Computed properties of CsScS2 (P-3m1)

CsScS2 was built from LiScS2 (P-3m1) by replacing Li by Cs.

Structure relaxed by r2SCAN in the program VASP. Also run on that structure: the hybrid HSE06 (Quantum ESPRESSO).

Computing times, on virtual CPUs of a shared AMD EPYC server
Method | k-points | One run
r2SCAN (VASP) | 8×8×4 | not given
OFR2 (VASP) | 8×8×4 | not given
SCAN (GPAW) | 8×8×4 | 3 min on 2 CPUs
LC-ωPBE (VASP) | 5×5×2 | not given
HSE06 (Quantum ESPRESSO) | 5×5×2 | not given
One run is the wall time to compute the 4-atom cell from scratch, at fixed geometry with those k-points, plus any analysis of its bands, orbitals and charges, which differs between methods.

The HSE06 k-mesh misses a band edge, which was reached by a step of 0.11 eV along the r2SCAN bands. The formation energy's elemental references include the S8 molecule. For the thermal conductivity, force constants were fitted to randomly displaced supercells, with k-meshes of their own, for the phonons' Boltzmann equation with three-phonon, four-phonon and isotope scattering. The crystal is perfect, ordered and at its 0 K volume, and conduction and scattering by electrons are left out. With r2SCAN or PBEsol, half of about 90 measured crystals came within a fifth and nine in ten within a factor of 2, not counting the softest and most anharmonic, for which no value is given. Where no program gave Born charges under r2SCAN, PBEsol's were used, which in eleven tests changed a value by up to 4%. A learned potential lacks long-range dipole forces, and is typically 10 to 25% from DFT.

The crystal is trigonal (P-3m1). Its primitive cell in POSCAR format:
CsScS2
1.0
3.8679 0 0
-1.934 3.3497 0
0 0 8.1028
Cs S Sc
1 2 1
Direct
0 0 0
0.3333 0.6667 0.3276
0.6667 0.3333 0.6724
0 0 0.5

Property | r2SCAN | HSE06
Band gap (eV) | 2.10 | 2.74
Formation energy (eV/atom) | −1.945 | n/a
Volume per atom (Å³) | 26.25 | n/a
Mean lattice thermal conductivity at 300 K (W/(m K)) | 4.39 | n/a

In r2SCAN the gap is indirect; the valence edge is mainly S p; the conduction edge is mainly Sc d. LC-ωPBE typically makes a semiconductor's gap 4.5 eV too wide. The hybrid LC-ωPBE in the program VASP disagrees on the band gap, giving 7.63 eV. Local-orbital LDA in the program SIESTA disagrees on the volume per atom, giving 24.06 Å³.

At 0 K, r2SCAN finds no imaginary vibration at the zone centre.